Computed properties of SrMg2PtGe (I4mm)

The starting structure is a calculated one from the Open Quantum Materials Database.

r2SCAN: meta-GGA DFT (our DFT code), gave the structure
PBEsol: plane-wave DFT (our DFT code), relaxed for itself
PET-MAD-S 1.6: machine-learned potential, relaxed for itself
SG4: plane-wave DFT (VASP), relaxed for itself

Computing times, on virtual CPUs of a shared AMD EPYC server
Method | k-points | One run
r2SCAN (our DFT code) | 9×9×9 | 67 s on 1 CPU
r2SCAN (VASP) | 9×9×9 | not given
PBEsol (our DFT code) | 9×9×9 | 45 s on 1 CPU
SG4 (VASP) | 9×9×9 | not given
r2SCAN+SOC (our DFT code) | 9×9×9 | 1.8 min on 1 CPU
HSE06 (our DFT code) | 9×9×9 | 2.1 min on 8 CPUs
PET-MAD-S 1.6 | n/a | under 1 s on 1 CPU
One run is the wall time to compute the 5-atom cell from scratch, at fixed geometry with those k-points, plus any analysis of its bands, orbitals and charges, which differs between methods.

SG4 is a GGA for solids, built on the semiclassical atom's expansion to fourth order. The density of states is a broadened average over interpolated bands, and can be 20% or more from the value at the Fermi level itself.

The crystal is tetragonal (I4mm). Its primitive cell in extended XYZ format, in Å:
5
Lattice="0 -4.4515 0 -4.4515 0 0 2.2257 -2.2257 -5.6707" pbc="T T T"
Mg -2.226 -4.451 -2.838
Mg 0 -2.226 -2.838
Ge 0 -4.451 -4.494
Sr -2.226 -2.226 -5.646
Pt -2.226 -2.226 -1.303

Formation energy (eV/atom): r2SCAN gives −0.706, PBEsol gives −0.627, PET-MAD-S 1.6 gives −0.714, SG4 gives −0.591
Volume per atom (Å³): r2SCAN gives 22.47, PBEsol gives 22.14, PET-MAD-S 1.6 gives 22.49, SG4 gives 22.16
Bulk modulus (GPa): PBEsol gives 61, PET-MAD-S 1.6 gives 60
Density of states at E_F (states/eV per atom): r2SCAN gives 0.39, PBEsol gives 0.46, SG4 gives 0.46
Shear modulus (GPa): PBEsol gives 27, PET-MAD-S 1.6 gives 28
Debye temperature from elasticity (K): PBEsol gives 250, PET-MAD-S 1.6 gives 257
Highest phonon at Γ (cm⁻¹): PBEsol gives 280, PET-MAD-S 1.6 gives 280

It has no band gap in r2SCAN. It has none in HSE06 either. Local-orbital optB88-vdW in the program CP2K has no result, as it failed a test of convergence.

At 0 K, PBEsol finds no imaginary vibration at the zone centre.